Relaxed structures: LiZnNbO4

A uniaxial stress strained LiZnNbO4 along [001]. Positive strain is tensile. The atoms and the rest of the lattice relaxed, so that the only stress is the imposed one.

LiZnNbO4 (P4122), -0.8% uniaxial strain along [001], relaxed in PBEsol (VASP):
{"group": "P4_122", "cell": {"a": 6.082, "c": 8.281}, "sites": [["Li", "4a", 0, 0.2172, 0.5], ["Nb", "4b", 0.2139, 0.5, 0.25], ["O", "8d", 0.0173, 0.2634, 0.2466], ["O", "8d", 0.2666, 0.4801, 0.4856], ["Zn", "4c", 0.2582, 0.2582, 0.875]]}

LiZnNbO4 (P4122), +0.8% uniaxial strain along [001], relaxed in PBEsol (VASP):
{"group": "P4_122", "cell": {"a": 6.047, "c": 8.414}, "sites": [["Li", "4a", 0, 0.2196, 0.5], ["Nb", "4b", 0.2153, 0.5, 0.25], ["O", "8d", 0.0169, 0.2628, 0.2474], ["O", "8d", 0.2662, 0.4829, 0.483], ["Zn", "4c", 0.2581, 0.2581, 0.875]]}

LiZnNbO4 (P4122), +1.6% uniaxial strain along [001], relaxed in PBEsol (VASP):
{"group": "P4_122", "cell": {"a": 6.029, "c": 8.481}, "sites": [["Li", "4a", 0, 0.2208, 0.5], ["Nb", "4b", 0.2161, 0.5, 0.25], ["O", "8d", 0.0167, 0.2626, 0.2477], ["O", "8d", 0.2661, 0.4843, 0.4817], ["Zn", "4c", 0.258, 0.258, 0.875]]}

LiZnNbO4 (P4122), +1.6% uniaxial strain along [001], other dimensions held, relaxed in PBEsol (VASP):
{"group": "P4_122", "cell": {"a": 6.063, "c": 8.481}, "sites": [["Li", "4a", 0, 0.22, 0.5], ["Nb", "4b", 0.2163, 0.5, 0.25], ["O", "8d", 0.0176, 0.2639, 0.2465], ["O", "8d", 0.2669, 0.4841, 0.4817], ["Zn", "4c", 0.2583, 0.2583, 0.875]]}
